Relaxed structures: La3Te2S

In La3Te2S, a fraction x of the S atoms was replaced by O. Every composition used one cell of 12 atoms with 2 of these sites, and the atoms and the lattice relaxed.

La3Te2S (C2/m), relaxed in r2SCAN (our DFT code):
{"group": "C2/m", "cell": {"a": 7.624, "b": 4.402, "c": 11.136, "beta": 90.02}, "sites": [["La", "2a", 0, 0, 0], ["La", "4i", 0.1667, 0.5, 0.6381], ["S", "2c", 0, 0, 0.5], ["Te", "4i", 0.1667, 0.5, 0.179]]}

La3Te2S (C2/m), relaxed in PBEsol (our DFT code):
{"group": "C2/m", "cell": {"a": 7.491, "b": 4.324, "c": 11.004, "beta": 90.01}, "sites": [["La", "2a", 0, 0, 0], ["La", "4i", 0.1667, 0.5, 0.6385], ["S", "2c", 0, 0, 0.5], ["Te", "4i", 0.1667, 0.5, 0.1794]]}

La3Te2S (C2/m), relaxed in BEEF-vdW (VASP):
{"group": "C2/m", "cell": {"a": 7.643, "b": 4.414, "c": 11.205, "beta": 90.02}, "sites": [["La", "2a", 0, 0, 0], ["La", "4i", 0.1671, 0.5, 0.6379], ["S", "2c", 0, 0, 0.5], ["Te", "4i", 0.1665, 0.5, 0.1793]]}

La3Te2S (C2/m), relaxed in r2SCAN+rVV10 (our DFT code):
{"group": "C2/m", "cell": {"a": 7.588, "b": 4.381, "c": 11.087, "beta": 90.01}, "sites": [["La", "2a", 0, 0, 0], ["La", "4i", 0.1667, 0.5, 0.6384], ["S", "2c", 0, 0, 0.5], ["Te", "4i", 0.1667, 0.5, 0.1791]]}

La3Te2S (C2/m), relaxed in HSE06 (our DFT code):
{"group": "C2/m", "cell": {"a": 7.561, "b": 4.365, "c": 11.133, "beta": 90.01}, "sites": [["La", "2a", 0, 0, 0], ["La", "4i", 0.1667, 0.5, 0.6376], ["S", "2c", 0, 0, 0.5], ["Te", "4i", 0.1667, 0.5, 0.1795]]}

La6Te4SO (C2/m), relaxed in PBEsol (our DFT code):
{"group": "C2/m", "cell": {"a": 23.282, "b": 4.182, "c": 7.274, "beta": 107.99}, "sites": [["La", "4i", 0.0618, 0.5, 0.2093], ["La", "4i", 0.0645, 0, 0.7565], ["La", "4i", 0.2485, 0.5, 0.737], ["O", "2a", 0, 0, 0], ["S", "2d", 0, 0.5, 0.5], ["Te", "4i", 0.1525, 0, 0.4863], ["Te", "4i", 0.1613, 0.5, 0.9959]]}

La6Te4SO (C2/m), relaxed in BEEF-vdW (VASP):
{"group": "C2/m", "cell": {"a": 23.672, "b": 4.275, "c": 7.444, "beta": 108.05}, "sites": [["La", "4i", 0.0621, 0.5, 0.2084], ["La", "4i", 0.064, 0, 0.7591], ["La", "4i", 0.2487, 0.5, 0.7342], ["O", "2a", 0, 0, 0], ["S", "2d", 0, 0.5, 0.5], ["Te", "4i", 0.1522, 0, 0.4873], ["Te", "4i", 0.1619, 0.5, 0.9955]]}

La6Te4SO (C2/m), relaxed in r2SCAN+rVV10 (our DFT code):
{"group": "C2/m", "cell": {"a": 23.399, "b": 4.243, "c": 7.386, "beta": 108.15}, "sites": [["La", "4i", 0.0616, 0.5, 0.207], ["La", "4i", 0.0642, 0, 0.7598], ["La", "4i", 0.2484, 0.5, 0.7356], ["O", "2a", 0, 0, 0], ["S", "2d", 0, 0.5, 0.5], ["Te", "4i", 0.1523, 0, 0.4863], ["Te", "4i", 0.1621, 0.5, 0.9964]]}

La6Te4SO (C2/m), relaxed in HSE06 (our DFT code):
{"group": "C2/m", "cell": {"a": 23.509, "b": 4.231, "c": 7.351, "beta": 108.0}, "sites": [["La", "4i", 0.0617, 0.5, 0.2089], ["La", "4i", 0.0639, 0, 0.7584], ["La", "4i", 0.2486, 0.5, 0.7362], ["O", "2a", 0, 0, 0], ["S", "2d", 0, 0.5, 0.5], ["Te", "4i", 0.1525, 0, 0.4868], ["Te", "4i", 0.1614, 0.5, 0.9958]]}

La3Te2O (C2/m), relaxed in r2SCAN (our DFT code):
{"group": "C2/m", "cell": {"a": 7.134, "b": 4.121, "c": 11.278, "beta": 90.01}, "sites": [["La", "2a", 0, 0, 0], ["La", "4i", 0.1667, 0.5, 0.615], ["O", "2c", 0, 0, 0.5], ["Te", "4i", 0.1667, 0.5, 0.1919]]}

La3Te2O (C2/m), relaxed in PBEsol (our DFT code):
{"group": "C2/m", "cell": {"a": 6.989, "b": 4.036, "c": 11.21, "beta": 90.02}, "sites": [["La", "2a", 0, 0, 0], ["La", "4i", 0.1664, 0.5, 0.6155], ["O", "2c", 0, 0, 0.5], ["Te", "4i", 0.1668, 0.5, 0.1926]]}

La3Te2O (C2/m), relaxed in BEEF-vdW (VASP):
{"group": "C2/m", "cell": {"a": 7.148, "b": 4.131, "c": 11.398, "beta": 90.03}, "sites": [["La", "2a", 0, 0, 0], ["La", "4i", 0.1671, 0.5, 0.6159], ["O", "2c", 0, 0, 0.5], ["Te", "4i", 0.1665, 0.5, 0.1921]]}

La3Te2O (C2/m), relaxed in r2SCAN+rVV10 (our DFT code):
{"group": "C2/m", "cell": {"a": 7.094, "b": 4.097, "c": 11.243, "beta": 90.02}, "sites": [["La", "2a", 0, 0, 0], ["La", "4i", 0.1667, 0.5, 0.6149], ["O", "2c", 0, 0, 0.5], ["Te", "4i", 0.1667, 0.5, 0.1921]]}

La3Te2O (C2/m), relaxed in HSE06 (our DFT code):
{"group": "C2/m", "cell": {"a": 7.074, "b": 4.087, "c": 11.284, "beta": 90.02}, "sites": [["La", "2a", 0, 0, 0], ["La", "4i", 0.1667, 0.5, 0.6152], ["O", "2c", 0, 0, 0.5], ["Te", "4i", 0.1667, 0.5, 0.1923]]}
